Relaxed structures: VRu2MoN4

In VRu2MoN4, every Mo atom was replaced by Ti, Nb, Hf or W. Each began in the structure of VRu2MoN4, and the atoms and the lattice relaxed within its symmetry.

VRu2TiN4 (P3m1), unstable to distortion according to a learned potential, relaxed in PBEsol (VASP):
{"group": "P3m1", "cell": {"a": 2.824, "c": 10.872}, "sites": [["N", "1b", "1/3", "2/3", 0.133], ["N", "1b", "1/3", "2/3", 0.3549], ["N", "1c", "2/3", "1/3", 0.6168], ["N", "1c", "2/3", "1/3", 0.9033], ["Ru", "1a", 0, 0, 0.4964], ["Ru", "1a", 0, 0, 0.7424], ["Ti", "1a", 0, 0, 0.0017], ["V", "1a", 0, 0, 0.2515]]}

VRu2NbN4 (P3m1), unstable to distortion according to a learned potential, relaxed in r2SCAN (VASP):
{"group": "P3m1", "cell": {"a": 2.857, "c": 11.336}, "sites": [["N", "1b", "1/3", "2/3", 0.1403], ["N", "1b", "1/3", "2/3", 0.3572], ["N", "1c", "2/3", "1/3", 0.5953], ["N", "1c", "2/3", "1/3", 0.8728], ["Nb", "1a", 0, 0, 0.0113], ["Ru", "1a", 0, 0, 0.495], ["Ru", "1a", 0, 0, 0.7691], ["V", "1a", 0, 0, 0.259]]}

VRu2NbN4 (P3m1), unstable to distortion according to a learned potential, relaxed in PBEsol (VASP):
{"group": "P3m1", "cell": {"a": 2.821, "c": 11.317}, "sites": [["N", "1b", "1/3", "2/3", 0.1408], ["N", "1b", "1/3", "2/3", 0.3577], ["N", "1c", "2/3", "1/3", 0.597], ["N", "1c", "2/3", "1/3", 0.8737], ["Nb", "1a", 0, 0, 0.0116], ["Ru", "1a", 0, 0, 0.4941], ["Ru", "1a", 0, 0, 0.7677], ["V", "1a", 0, 0, 0.2574]]}

VRu2HfN4 (P3m1), unstable to distortion according to a learned potential, relaxed in PBEsol (VASP):
{"group": "P3m1", "cell": {"a": 2.859, "c": 11.313}, "sites": [["Hf", "1a", 0, 0, 0.0117], ["N", "1b", "1/3", "2/3", 0.1448], ["N", "1b", "1/3", "2/3", 0.3587], ["N", "1c", "2/3", "1/3", 0.5941], ["N", "1c", "2/3", "1/3", 0.8695], ["Ru", "1a", 0, 0, 0.4943], ["Ru", "1a", 0, 0, 0.7658], ["V", "1a", 0, 0, 0.261]]}

VRu2WN4 (P3m1), unstable to distortion according to a learned potential, relaxed in r2SCAN (VASP):
{"group": "P3m1", "cell": {"a": 2.829, "c": 11.214}, "sites": [["N", "1b", "1/3", "2/3", 0.1395], ["N", "1b", "1/3", "2/3", 0.3587], ["N", "1c", "2/3", "1/3", 0.6102], ["N", "1c", "2/3", "1/3", 0.8931], ["Ru", "1a", 0, 0, 0.4982], ["Ru", "1a", 0, 0, 0.7376], ["V", "1a", 0, 0, 0.2556], ["W", "1a", 0, 0, 0.0071]]}

VRu2WN4 (P3m1), unstable to distortion according to a learned potential, relaxed in PBEsol (VASP):
{"group": "P3m1", "cell": {"a": 2.802, "c": 11.16}, "sites": [["N", "1b", "1/3", "2/3", 0.1397], ["N", "1b", "1/3", "2/3", 0.3592], ["N", "1c", "2/3", "1/3", 0.6125], ["N", "1c", "2/3", "1/3", 0.8905], ["Ru", "1a", 0, 0, 0.4973], ["Ru", "1a", 0, 0, 0.7391], ["V", "1a", 0, 0, 0.2548], ["W", "1a", 0, 0, 0.0068]]}

VRu2HfN4 (P3m1), held on the lattice of VRu2MoN4, relaxed in r2SCAN (VASP):
{"group": "P3m1", "cell": {"a": 2.805, "c": 11.468}, "sites": [["Hf", "1a", 0, 0, 0.0123], ["N", "1b", "1/3", "2/3", 0.1454], ["N", "1b", "1/3", "2/3", 0.3573], ["N", "1c", "2/3", "1/3", 0.5953], ["N", "1c", "2/3", "1/3", 0.8712], ["Ru", "1a", 0, 0, 0.4932], ["Ru", "1a", 0, 0, 0.766], ["V", "1a", 0, 0, 0.2593]]}

VRu2HfN4 (P3m1), held on the lattice of VRu2MoN4, relaxed in PBEsol (VASP):
{"group": "P3m1", "cell": {"a": 2.783, "c": 11.199}, "sites": [["Hf", "1a", 0, 0, 0.0106], ["N", "1b", "1/3", "2/3", 0.146], ["N", "1b", "1/3", "2/3", 0.3605], ["N", "1c", "2/3", "1/3", 0.5994], ["N", "1c", "2/3", "1/3", 0.8685], ["Ru", "1a", 0, 0, 0.4944], ["Ru", "1a", 0, 0, 0.7613], ["V", "1a", 0, 0, 0.2593]]}
